Relaxed structures: Ru3CoCu6Al2

In Ru3CoCu6Al2, every Ru atom was replaced by Rh, Ag or Pt. Each began in the structure of Ru3CoCu6Al2, and the atoms and the lattice relaxed within its symmetry.

Ru3CoCu6Al2 (Cm), spin-polarized, relaxed in r2SCAN:
{"group": "Cm", "cell": {"a": 13.434, "b": 4.034, "c": 6.164, "beta": 116.9}, "sites": [["Al", "2a", 0.1705, 0.5, 0.665], ["Al", "2a", 0.4973, 0.5, 0.0012], ["Co", "2a", 0.3315, 0, 0.3324], ["Cu", "2a", 0.0006, 0.5, 0.7404], ["Cu", "2a", 0.0063, 0, 0.4931], ["Cu", "2a", 0.1558, 0.5, 0.1719], ["Cu", "2a", 0.1707, 0, 0.42], ["Cu", "2a", 0.3392, 0, 0.8348], ["Cu", "2a", 0.4948, 0, 0.255], ["Ru", "2a", 0.166, 0, 0.9197], ["Ru", "2a", 0.3296, 0.5, 0.0884], ["Ru", "2a", 0.3377, 0.5, 0.578]]}

Ru3CoCu6Al2 (Cm), spin-polarized, relaxed in HSE06 (doubtful):
{"group": "Cm", "cell": {"a": 13.353, "b": 3.994, "c": 6.488, "beta": 118.4}, "sites": [["Al", "2a", 0.1733, 0.5, 0.6737], ["Al", "2a", 0.4948, 0.5, 0.9932], ["Co", "2a", 0.3316, 0, 0.3324], ["Cu", "2a", 0.0059, 0, 0.4971], ["Cu", "2a", 0.159, 0.5, 0.1701], ["Cu", "2a", 0.1682, 0, 0.4171], ["Cu", "2a", 0.3382, 0, 0.8349], ["Cu", "2a", 0.4974, 0, 0.2562], ["Cu", "2a", 0.4996, 0, 0.7404], ["Ru", "2a", 0.1641, 0, 0.9185], ["Ru", "2a", 0.3323, 0.5, 0.0866], ["Ru", "2a", 0.3356, 0.5, 0.5797]]}

Rh3CoCu6Al2 (Cm), spin-polarized, relaxed in PBEsol:
{"group": "Cm", "cell": {"a": 13.089, "b": 3.776, "c": 6.988, "beta": 121.61}, "sites": [["Al", "2a", 0.0041, 0, 0.0086], ["Al", "2a", 0.3276, 0, 0.3203], ["Co", "2a", 0.1683, 0.5, 0.6716], ["Cu", "2a", 0.0041, 0.5, 0.2616], ["Cu", "2a", 0.1632, 0.5, 0.1635], ["Cu", "2a", 0.3349, 0.5, 0.5891], ["Cu", "2a", 0.3376, 0, 0.8346], ["Cu", "2a", 0.4962, 0, 0.7388], ["Cu", "2a", 0.4977, 0.5, 0.5005], ["Rh", "2a", 0.1607, 0, 0.9056], ["Rh", "2a", 0.1687, 0, 0.4232], ["Rh", "2a", 0.3369, 0.5, 0.0825]]}

Rh3CoCu6Al2 (Cm), spin-polarized, relaxed in HSE06:
{"group": "Cm", "cell": {"a": 13.272, "b": 3.936, "c": 6.752, "beta": 119.59}, "sites": [["Al", "2a", 0.1758, 0.5, 0.6918], ["Al", "2a", 0.4966, 0.5, 0.9869], ["Co", "2a", 0.3281, 0, 0.3241], ["Cu", "2a", 0.0003, 0, 0.4978], ["Cu", "2a", 0.0045, 0.5, 0.2618], ["Cu", "2a", 0.1627, 0.5, 0.1644], ["Cu", "2a", 0.1638, 0, 0.4165], ["Cu", "2a", 0.3381, 0, 0.8376], ["Cu", "2a", 0.4973, 0, 0.7385], ["Rh", "2a", 0.1603, 0, 0.9106], ["Rh", "2a", 0.3305, 0.5, 0.583], ["Rh", "2a", 0.3421, 0.5, 0.0871]]}

Ag3CoCu6Al2 (Cm), spin-polarized, relaxed in PBEsol:
{"group": "Cm", "cell": {"a": 13.387, "b": 3.774, "c": 7.507, "beta": 123.95}, "sites": [["Ag", "2a", 0.1632, 0, 0.9127], ["Ag", "2a", 0.1657, 0, 0.415], ["Ag", "2a", 0.3378, 0.5, 0.0864], ["Al", "2a", 0.342, 0, 0.3514], ["Al", "2a", 0.4952, 0.5, 0.988], ["Co", "2a", 0.1622, 0.5, 0.6583], ["Cu", "2a", 0.0029, 0.5, 0.256], ["Cu", "2a", 0.1633, 0.5, 0.1665], ["Cu", "2a", 0.3348, 0.5, 0.587], ["Cu", "2a", 0.3355, 0, 0.826], ["Cu", "2a", 0.4977, 0, 0.7466], ["Cu", "2a", 0.4996, 0.5, 0.506]]}

Ag3CoCu6Al2 (Cm), spin-polarized, relaxed in HSE06:
{"group": "Cm", "cell": {"a": 13.725, "b": 3.824, "c": 7.663, "beta": 123.77}, "sites": [["Ag", "2a", 0.1622, 0, 0.4104], ["Ag", "2a", 0.166, 0, 0.918], ["Ag", "2a", 0.3384, 0.5, 0.5889], ["Al", "2a", 0.3409, 0, 0.3314], ["Al", "2a", 0.4958, 0.5, 0.0022], ["Co", "2a", 0.1635, 0.5, 0.6665], ["Cu", "2a", 0.0016, 0.5, 0.7522], ["Cu", "2a", 0.1641, 0.5, 0.1611], ["Cu", "2a", 0.3368, 0.5, 0.0869], ["Cu", "2a", 0.3378, 0, 0.8468], ["Cu", "2a", 0.4955, 0, 0.2444], ["Cu", "2a", 0.4975, 0.5, 0.4912]]}

Pt3CoCu6Al2 (Cm), spin-polarized, relaxed in PBEsol:
{"group": "Cm", "cell": {"a": 13.16, "b": 3.756, "c": 7.297, "beta": 122.92}, "sites": [["Al", "2a", 0.0024, 0, 0.0066], ["Al", "2a", 0.3299, 0, 0.3232], ["Co", "2a", 0.168, 0.5, 0.6686], ["Cu", "2a", 0.0053, 0.5, 0.262], ["Cu", "2a", 0.1626, 0.5, 0.1637], ["Cu", "2a", 0.336, 0.5, 0.5905], ["Cu", "2a", 0.3369, 0, 0.8336], ["Cu", "2a", 0.4941, 0, 0.7369], ["Cu", "2a", 0.499, 0.5, 0.5016], ["Pt", "2a", 0.1573, 0, 0.9059], ["Pt", "2a", 0.1705, 0, 0.4211], ["Pt", "2a", 0.3379, 0.5, 0.0864]]}

Pt3CoCu6Al2 (Cm), spin-polarized, relaxed in HSE06:
{"group": "Cm", "cell": {"a": 13.389, "b": 3.775, "c": 7.406, "beta": 122.48}, "sites": [["Al", "2a", 0.0017, 0, 0.0097], ["Al", "2a", 0.3277, 0, 0.3152], ["Co", "2a", 0.1685, 0.5, 0.6699], ["Cu", "2a", 0.0027, 0, 0.5048], ["Cu", "2a", 0.0049, 0.5, 0.2577], ["Cu", "2a", 0.1631, 0.5, 0.1629], ["Cu", "2a", 0.3328, 0, 0.8316], ["Cu", "2a", 0.3384, 0.5, 0.5876], ["Cu", "2a", 0.4915, 0, 0.7389], ["Pt", "2a", 0.1552, 0, 0.9118], ["Pt", "2a", 0.1719, 0, 0.414], ["Pt", "2a", 0.3416, 0.5, 0.0959]]}

Ag3CoCu6Al2 (Cm), held on the lattice of Ru3CoCu6Al2, spin-polarized, relaxed in r2SCAN:
{"group": "Cm", "cell": {"a": 13.432, "b": 4.032, "c": 6.168, "beta": 116.92}, "sites": [["Ag", "2a", 0.1648, 0, 0.917], ["Ag", "2a", 0.3253, 0.5, 0.0784], ["Ag", "2a", 0.3406, 0.5, 0.5884], ["Al", "2a", 0.0042, 0, 0.0254], ["Al", "2a", 0.1569, 0.5, 0.6312], ["Co", "2a", 0.3389, 0, 0.3461], ["Cu", "2a", 0.0028, 0.5, 0.7494], ["Cu", "2a", 0.0077, 0, 0.4856], ["Cu", "2a", 0.1531, 0.5, 0.1787], ["Cu", "2a", 0.1757, 0, 0.4226], ["Cu", "2a", 0.3398, 0, 0.8333], ["Cu", "2a", 0.4903, 0, 0.244]]}

Ag3CoCu6Al2 (Cm), held on the lattice of Ru3CoCu6Al2, spin-polarized, relaxed in PBEsol:
{"group": "Cm", "cell": {"a": 13.354, "b": 3.967, "c": 6.248, "beta": 117.51}, "sites": [["Ag", "2a", 0.1654, 0, 0.9179], ["Ag", "2a", 0.3269, 0.5, 0.0806], ["Ag", "2a", 0.3395, 0.5, 0.5867], ["Al", "2a", 0.004, 0, 0.0223], ["Al", "2a", 0.1572, 0.5, 0.6344], ["Co", "2a", 0.3391, 0, 0.3461], ["Cu", "2a", 0.0016, 0.5, 0.7475], ["Cu", "2a", 0.0059, 0, 0.4876], ["Cu", "2a", 0.1551, 0.5, 0.1779], ["Cu", "2a", 0.1756, 0, 0.4216], ["Cu", "2a", 0.3393, 0, 0.8329], ["Cu", "2a", 0.4904, 0, 0.2445]]}

Ag3CoCu6Al2 (Cm), held on the lattice of Ru3CoCu6Al2, spin-polarized, relaxed in HSE06:
{"group": "Cm", "cell": {"a": 13.353, "b": 3.993, "c": 6.49, "beta": 118.41}, "sites": [["Ag", "2a", 0.1605, 0, 0.9126], ["Ag", "2a", 0.3238, 0.5, 0.0765], ["Ag", "2a", 0.3443, 0.5, 0.5927], ["Al", "2a", 0.0034, 0, 0.0277], ["Al", "2a", 0.159, 0.5, 0.6331], ["Co", "2a", 0.3375, 0, 0.3427], ["Cu", "2a", 0.004, 0.5, 0.7514], ["Cu", "2a", 0.0078, 0, 0.4829], ["Cu", "2a", 0.1549, 0.5, 0.1804], ["Cu", "2a", 0.1753, 0, 0.4229], ["Cu", "2a", 0.3382, 0, 0.8335], ["Cu", "2a", 0.4913, 0, 0.2436]]}
